Relaxed structures: Na3Sb

In Na3Sb, one Na atom in 18 (11-fold site) was replaced by Ca or Pb. All runs used one cell of 24 atoms, in which the atoms and the lattice relaxed.

Na3Sb (P63/mmc), relaxed in PBE (VASP):
{"group": "P6_3/mmc", "cell": {"a": 5.364, "c": 9.54}, "sites": [["Na", "2b", 0, 0, 0.25], ["Na", "4f", "1/3", "2/3", 0.5827], ["Sb", "2c", "1/3", "2/3", 0.25]]}

Ca substituting for Na (11-fold site) in Na3Sb (P63/mmc), 1 in 18, relaxed in PBE (VASP):
{"group": "P31m", "cell": {"a": 9.326, "c": 9.668}, "sites": [["Ca", "1a", 0, 0, 0.9054], ["Na", "1a", 0, 0, 0.5588], ["Na", "2b", "1/3", "2/3", 0.5832], ["Na", "2b", "1/3", "2/3", 0.9261], ["Na", "3c", 0, 0.3407, 0.089], ["Na", "3c", 0, 0.3409, 0.4214], ["Na", "3c", 0, 0.6531, 0.7414], ["Na", "3c", 0, 0.6685, 0.249], ["Sb", "1a", 0, 0, 0.2314], ["Sb", "2b", "1/3", "2/3", 0.2568], ["Sb", "3c", 0, 0.3188, 0.7566]]}

Pb substituting for Na (11-fold site) in Na3Sb (P63/mmc), 1 in 18, spin-polarized, relaxed in PBE (VASP):
24
Lattice="0.0002 9.35 -0.0161 -8.0655 -4.6752 0.0081 0 -0.0165 9.555" pbc="T T T"
Na -0.018 5.743 0.627
Na -3.058 1.697 0.764
Na -5.033 6.366 0.758
Na -0.014 0.013 1.927
Sb -2.697 -1.525 2.404
Sb -5.396 3.151 2.396
Sb -0.013 3.119 2.542
Na -5.388 0.025 2.731
Na -2.704 4.7 2.728
Na -0.013 6.53 3.875
Na -5.615 -3.23 3.967
Na -2.479 1.448 3.958
Na -2.891 -1.682 5.61
Na -5.204 2.986 5.602
Na -0.013 3.459 5.717
Na -0.014 0.051 6.368
Sb -2.728 1.513 7.13
Sb -5.366 6.188 7.123
Sb -0.015 6.387 7.051
Na -5.483 -0.034 7.584
Na -2.611 4.641 7.574
Na -2.172 -1.25 8.805
Na -5.923 3.424 8.796
Pb -0.014 2.297 8.882
